Computed properties of InGa3Al2P6 (P1)

InGa3Al2P6 was built from Ga2AlP3 (Imm2; itself made from GaP by substitution) by replacing 25% of the Ga by In in an ordered pattern.

Method
We optimised the atoms and lattice with plane-wave PBE in our DFT code. We then ran the hybrid HSE06 (VASP) on the result. For comparison we relaxed it with the machine-learned potential PET-OMAD-S.

Computing times, on virtual CPUs of a shared Intel Xeon (Granite Rapids) server
Method | k-points | One run
PBE (our DFT code) | 4×4×4 | 3 min on 1 CPU
r2SCAN (our DFT code) | 4×4×4 | 76 s on 1 CPU
HSE06 (VASP) | 2×2×2 | not given
PET-OMAD-S | n/a | under 1 s on 1 CPU
One run is the wall time to compute the 12-atom cell from scratch, at fixed geometry with those k-points, plus any analysis of its bands, orbitals and charges, which differs between methods.

The formation energy's elemental references include orthorhombic P.

Structure
The crystal is triclinic (P1). Its primitive cell in fractional coordinates:
a, b, c = 6.832, 6.83, 6.835 Å; α, β, γ = 80.45°, 119.99°, 109.38°
Al 0.5024 0.5002 0.0052
Al 0.9994 0.0002 0.9989
P 0.6426 0.8693 0.02
P 0.1243 0.3728 0.9973
P 0.9407 0.8693 0.6678
P 0.4624 0.3945 0.667
P 0.7918 0.3732 0.3344
P 0.2886 0.8709 0.3138
In 0.3341 0.9999 0.6672
Ga 0.8321 0.4999 0.666
Ga 0.6678 0.9997 0.3351
Ga 0.1637 0.5002 0.3273

Stability
At 0 K, PET-OMAD-S finds no imaginary vibration at the zone centre. Its PBE energy of mixing from Ga2AlP3 and In2AlP3 in the Imm2 structure is +7 meV/atom.

Properties
Property | Method and value
Band gap (eV) | PBE gives 1.63, HSE06 gives 2.33
Formation energy (eV/atom) | PBE gives −0.459, PET-OMAD-S gives −0.415
Volume per atom (Å³) | PBE gives 21.71, PET-OMAD-S gives 21.04
Bulk modulus (GPa) | PET-OMAD-S gives 77
Harmonic-mean hole mass (m_e) | PBE gives 0.25

In PBE the gap is direct in this ordered cell; the valence edge is mainly P p; the conduction edge is mainly P s and Ga s.